Relaxed structures: NbPtSi

In NbPtSi, one Pt atom in 8 was replaced by Fe, Ag or Ir. All runs used one cell of 24 atoms, in which the atoms and the lattice relaxed.

Fe substituting for Pt in NbPtSi (Pnma), 1 in 8, relaxed in r2SCAN:
24
Lattice="-6.4464 3.789 -0.0159 6.4464 3.789 0.0159 -0.0185 -3.789 -7.3376" pbc="T T T"
Fe -2.369 0.947 -6.932
Pt 4.195 0.947 -6.854
Si -4.707 0.947 -6.426
Si 1.738 0.947 -6.404
Nb -0.209 -0.892 -6.133
Nb -0.209 2.786 -6.133
Nb -3.377 2.78 -4.927
Nb 3.07 2.903 -4.911
Si -1.513 0.947 -4.739
Si 4.927 0.947 -4.569
Pt 0.992 0.947 -4.129
Pt 0.933 4.736 -4.144
Pt -0.99 -0.919 -3.182
Pt -0.99 2.813 -3.182
Si -4.956 2.839 -2.749
Si 1.491 2.844 -2.733
Nb -3.047 0.947 -2.475
Nb 3.401 0.947 -2.385
Nb 0.164 0.947 -1.198
Nb 0.161 4.736 -1.195
Si 4.703 2.767 -0.855
Si -1.743 2.916 -0.871
Pt 2.28 2.828 -0.454
Pt -4.167 2.856 -0.47

Fe substituting for Pt in NbPtSi (Pnma), 1 in 8, relaxed in PBEsol:
24
Lattice="-6.3922 3.7822 -0.0135 6.3922 3.7822 0.0135 -0.0157 -3.7822 -7.3099" pbc="T T T"
Fe -2.326 0.946 -6.902
Pt 4.158 0.946 -6.843
Si -4.663 0.946 -6.395
Si 1.71 0.946 -6.381
Nb -0.206 -0.902 -6.097
Nb -0.206 2.793 -6.097
Nb -3.355 2.789 -4.915
Nb 3.037 2.884 -4.902
Si -1.517 0.946 -4.715
Si 4.877 0.946 -4.557
Pt 0.97 0.946 -4.108
Pt 0.931 4.728 -4.12
Pt -0.979 -0.92 -3.178
Pt -0.979 2.811 -3.178
Si -4.901 2.835 -2.738
Si 1.491 2.839 -2.725
Nb -3.014 0.946 -2.45
Nb 3.374 0.946 -2.373
Nb 0.163 0.946 -1.204
Nb 0.167 4.728 -1.203
Si 4.675 2.761 -0.856
Si -1.717 2.913 -0.87
Pt -4.135 2.852 -0.462
Pt 2.257 2.821 -0.449

Ag substituting for Pt in NbPtSi (Pnma), 1 in 8, relaxed in r2SCAN:
24
Lattice="-6.4711 3.809 0.0087 6.4711 3.809 -0.0087 0.0101 -3.809 -7.4422" pbc="T T T"
Ag -2.28 0.952 -6.948
Pt 4.253 0.952 -6.912
Si -4.778 0.952 -6.485
Si 1.8 0.952 -6.507
Nb -0.146 -0.913 -6.223
Nb -0.146 2.818 -6.223
Nb -3.409 2.792 -4.916
Nb 3.062 2.921 -4.925
Si 4.969 0.952 -4.655
Si -1.422 0.952 -4.648
Pt 1.043 0.952 -4.219
Pt 0.942 4.761 -4.185
Pt -0.964 -0.949 -3.237
Pt -0.964 2.854 -3.237
Si -4.979 2.859 -2.77
Si 1.492 2.854 -2.779
Nb -3.053 0.952 -2.528
Nb 3.44 0.952 -2.51
Nb 0.184 0.952 -1.235
Nb 0.11 4.761 -1.203
Si -1.758 2.822 -0.965
Si 4.713 2.891 -0.974
Pt -4.231 2.843 -0.506
Pt 2.24 2.87 -0.514

Ag substituting for Pt in NbPtSi (Pnma), 1 in 8, relaxed in PBEsol:
24
Lattice="-6.4106 3.806 0.0063 6.4106 3.806 -0.0063 0.0072 -3.806 -7.4084" pbc="T T T"
Ag -2.252 0.951 -6.92
Pt 4.208 0.951 -6.892
Si -4.741 0.951 -6.464
Si 1.764 0.951 -6.479
Nb -0.149 -0.92 -6.178
Nb -0.149 2.823 -6.178
Nb -3.382 2.798 -4.91
Nb 3.028 2.911 -4.916
Si -1.43 0.951 -4.626
Si 4.91 0.951 -4.635
Pt 1.024 0.951 -4.194
Pt 0.938 4.757 -4.165
Pt -0.959 -0.95 -3.227
Pt -0.959 2.853 -3.227
Si -4.922 2.856 -2.761
Si 1.489 2.853 -2.767
Nb -3.025 0.951 -2.497
Nb 3.405 0.951 -2.488
Nb 0.184 0.951 -1.246
Nb 0.12 4.757 -1.217
Si -1.728 2.826 -0.954
Si 4.682 2.883 -0.961
Pt -4.19 2.842 -0.497
Pt 2.221 2.867 -0.503

Ir substituting for Pt in NbPtSi (Pnma), 1 in 8, relaxed in r2SCAN:
24
Lattice="-6.4654 3.8111 -0.0061 6.4654 3.8111 0.0061 -0.0071 -3.8111 -7.3678" pbc="T T T"
Ir -2.301 0.953 -6.931
Pt 4.203 0.953 -6.892
Si -4.724 0.953 -6.442
Si 1.739 0.953 -6.43
Nb -0.193 -0.934 -6.158
Nb -0.193 2.84 -6.158
Nb -3.397 2.851 -4.906
Nb 3.068 2.866 -4.9
Si -1.503 0.953 -4.661
Si 4.968 0.953 -4.609
Pt 0.976 0.953 -4.156
Pt 0.971 4.764 -4.172
Pt -0.985 -0.945 -3.198
Pt -0.985 2.851 -3.198
Si -4.976 2.857 -2.754
Si 1.489 2.859 -2.748
Nb -3.063 0.953 -2.478
Nb 3.402 0.953 -2.446
Nb 0.167 0.953 -1.204
Nb 0.193 4.764 -1.205
Si 4.729 2.844 -0.911
Si -1.737 2.873 -0.917
Pt -4.2 2.862 -0.473
Pt 2.266 2.854 -0.467

Ir substituting for Pt in NbPtSi (Pnma), 1 in 8, relaxed in PBEsol:
24
Lattice="-6.4075 3.808 -0.0047 6.4075 3.808 0.0047 -0.0055 -3.808 -7.3388" pbc="T T T"
Ir -2.276 0.952 -6.904
Pt 4.167 0.952 -6.87
Si -4.692 0.952 -6.415
Si 1.712 0.952 -6.408
Nb -0.191 -0.937 -6.12
Nb -0.191 2.841 -6.12
Nb -3.371 2.849 -4.902
Nb 3.037 2.863 -4.898
Si -1.502 0.952 -4.636
Si 4.909 0.952 -4.589
Pt 0.967 0.952 -4.134
Pt 0.961 4.76 -4.145
Pt -0.973 -0.945 -3.194
Pt -0.973 2.849 -3.194
Si -4.916 2.855 -2.745
Si 1.491 2.856 -2.741
Nb -3.03 0.952 -2.452
Nb 3.376 0.952 -2.42
Nb 0.167 0.952 -1.213
Nb 0.191 4.76 -1.215
Si 4.698 2.843 -0.909
Si -1.709 2.869 -0.913
Pt -4.164 2.86 -0.467
Pt 2.244 2.852 -0.462
